Relaxed structures: FePt4Zn

Films of FePt4Zn were cut with (110) or (101) faces. Each has the bulk's composition, and bare surfaces. The in-plane lattice was held at the bulk's, and all atoms relaxed.

The (101) surface of FePt4Zn (P4/mmm), 10.6 Å film, spin-polarized, relaxed in PBEsol:
24
Lattice="11.6286 0 0 0 2.7382 0 0 0 22.8094" pbc="T T F"
Pt 7.192 0 6.657
Pt 1.303 1.369 6.655
Zn 5.103 1.369 7.247
Fe 10.985 0 7.585
Pt 3.124 0 8.18
Pt 8.944 1.369 8.257
Pt 6.579 0 9.204
Pt 0.792 1.369 9.262
Zn 4.491 1.369 9.994
Fe 10.314 0 10.113
Pt 2.506 0 11.01
Pt 8.277 1.369 10.975
Pt 5.898 0 11.799
Pt 0.128 1.369 11.834
Fe 9.72 0 12.696
Zn 3.914 1.369 12.815
Pt 7.613 1.369 13.547
Pt 1.826 0 13.605
Pt 5.281 0 14.629
Pt 11.089 1.369 14.552
Fe 9.048 0 15.225
Zn 3.302 1.369 15.563
Pt 1.213 0 16.152
Pt 7.102 1.369 16.155
